Relaxed structures: Mg3Pd4Al

One point defect at a time was put into Mg3Pd4Al: Pd-on-Mg antisite (14-fold site); Al-on-Pd antisite. The perfect cell has 32 atoms. Its lattice was held, and the atoms relaxed.

Mg3Pd4Al (I4/mmm), relaxed in r2SCAN+rVV10:
{"group": "I4/mmm", "cell": {"a": 4.384, "c": 12.576}, "sites": [["Al", "2b", 0, 0, 0.5], ["Mg", "2a", 0, 0, 0], ["Mg", "4e", 0, 0, 0.2506], ["Pd", "8g", 0, 0.5, 0.1198]]}
